Sc3Ir2Ni (Cmmm)

Sc3Ir2Ni was derived from Sc3Ir2Cu (Cmmm) by replacing Cu by Ni.

Method
The geometry is from r2SCAN (500 eV cutoff) under symmetry constraints. Values from PBEsol follow a separate relaxation.

Computing times, on virtual CPUs of a shared Intel Xeon server
Method | k-points | One run
r2SCAN | 9×9×12 | 2.4 min on 1 CPU
PBEsol | 9×9×12 | 96 s on 1 CPU
r2SCAN+rVV10 | 9×9×12 | 96 s on 1 CPU
HSE06 | 7×7×10 | 1.9 min on 6 CPUs
HSE12 | 7×7×10 | 2 min on 6 CPUs
One run is the wall time to compute the 6-atom cell from scratch, at fixed geometry with those k-points, plus any analysis of its bands, orbitals and charges, which differs between methods.

The properties listed below are for a state with no moment on Ni. The plasma energy is the unscreened one, from the bands' slopes on the Fermi surface, which was sampled on a fine grid of its own, and not on the k-mesh. It is not the plasmon's energy, which is shifted by transitions between bands. Among metals that have been measured, Drude fits to optical data mostly come within 10% of such values for simple and noble metals. They are up to about 40% lower for transition metals and their compounds, and lower still for strongly correlated ones. The mean over directions is a root mean square. Spin-orbit coupling can matter with Ir: in tests on metals with 5d elements, it lowered the plasma energy by 5% typically and 17% at most. The resistivity is only the part that phonons cause in a perfect, ordered crystal, by the Boltzmann equation with harmonic phonons and no thermal expansion. In tests, half of 74 compounds measured 1.1 to 2 times r2SCAN's value, or 1.2 to 2.1 times PBEsol's, in part from their defects. A quarter measured more, carbides often several times as much, and a few about a third less than was computed. Spin-orbit coupling is left out, and can matter with Ir: in tests with Ta, W, Re, Ir and Pt, leaving it out put the resistivity 4 to 36% low. The mean over directions is the inverse of the mean conductivity, and is near a polycrystal's value.

Structure
Orthorhombic, Cmmm (No. 65), with a = 4.552 Å, b = 13.651 Å, c = 3.152 Å
Sc 2a (0, 0, 0), 4i (0, 0.3348, 0)
Ni 2c (0, 1/2, 1/2)
Ir 4j (0, 0.1659, 1/2)

Stability
At 0 K, r2SCAN finds no imaginary vibration in a supercell of 216 atoms.

Properties
Property | r2SCAN | PBEsol
Formation energy (eV/atom) | −0.926 | −0.841
Volume per atom (Å³) | 16.32 | 15.96
Resistivity from phonons at 300 K (mean over directions), in μΩ cm | 6.9 | 7.1
Drude plasma energy (mean over directions), in eV | 4.84 | 4.79

It has no band gap in r2SCAN. It has none in HSE06 or HSE12 either.